La2FeCoO6 (P21/c)

The starting structure is Materials Project mp-1223373.

VASP relaxed the atoms and the lattice in PBE+U, with PBE PAW potentials (O, Fe_pv, Co, La), a 520 eV cutoff, Gaussian smearing of 0.05 eV, U = 5.3 eV on Fe d, U = 3.32 eV on Co d and 5×4×3 k-points along the computed cell's own vectors. r2SCAN was run once at that geometry, with no U, from the same starting spins. The spins are collinear and spin–orbit coupling is left out, so no moment has an orbital part. An atom's moment is the part within a sphere round it, so the atoms' moments needn't add up to the cell's. In a test, such moments on V to Ni lay typically 0.2 to 0.4 μB from measured ordered moments. In a test, a search of spin orders like the one below ended with antiparallel spins for three in four known antiferromagnets, and with parallel ones for seven in eight ferromagnets.

Computing times, on virtual CPUs of a shared server
Method | k-points | Work | Runs | Total CPU time
PBE+U (VASP) | 5×4×3 | 1 cell of 20 atoms, relaxed | 17 | 43 h
r2SCAN (VASP) | 5×4×3 | 1 cell of 20 atoms, fixed geometry | 1 | 83 min
A total includes any relaxation, mostly from another method's geometry, and further runs for band edges, spin states, other properties or references, whose cells and meshes can differ.

The PBE+U formation energy is against the pure elements, each relaxed by the same method but with no U on Fe or Co. It includes the fitted corrections of Wang et al. (2021) that the Materials Project uses: −0.687 eV for each O, −2.256 eV for each Fe and −1.638 eV for each Co. In a test on known compounds, such values lay typically 0.05 eV per atom from measured enthalpies, and over 0.18 in one case of ten. It doesn't show whether the crystal is stable against other compounds.

The crystal is monoclinic, P21/c (No. 14), with a = 5.544 Å, b = 5.587 Å, c = 9.643 Å, β = 124.6°. These and the sites are of the conventional cell, and the computed one has 20 atoms.

Element | Site | Position | Spin moment in PBE+U (μB) | Spin moment in r2SCAN (μB)
O | 4e | 0.3308, 0.4850, 0.2520 | −0.01 | 0.01
O | 4e | 0.1718, 0.2899, 0.4566 | 0.00 | 0.01
O | 4e | 0.7582, 0.2937, 0.0392 | −0.07 | −0.06
Fe | 2b | 1/2, 0, 0 | 4.17 | 3.93
Co | 2c | 0, 0, 1/2 | −3.00 | −2.91
La | 4e | 0.2412, 0.0399, 0.2484 | 0.00 | 0.00

Net spin moment of the 20-atom cell: PBE+U gives 2.00 μB, r2SCAN gives 2.00 μB
Formation energy: PBE+U gives −2.745 eV/atom
Volume: PBE+U gives 12.29 Å³ per atom

In PBE+U the state given has antiparallel spins that don't cancel, and a gap at the computed k-points. Its spins started with sizes of 5 μB on Fe and 4 μB on Co. The crystal was first relaxed from a start with parallel spins, and two other patterns of signs were then tried at that geometry. The lower lay 232 meV per atom of Co or Fe below the first state, so it was relaxed in its turn and is the one given. The first had parallel spins, with a net moment of 18.00 μB for this cell. An order that wasn't tried may lie lower. The same was done from low starting moments on Co, which ended 3 meV per atom higher, with up to 0.2 μB on Co. The relaxation kept the symmetry of the atoms and their starting spins. Any distortions of under 0.02 Å were then averaged out.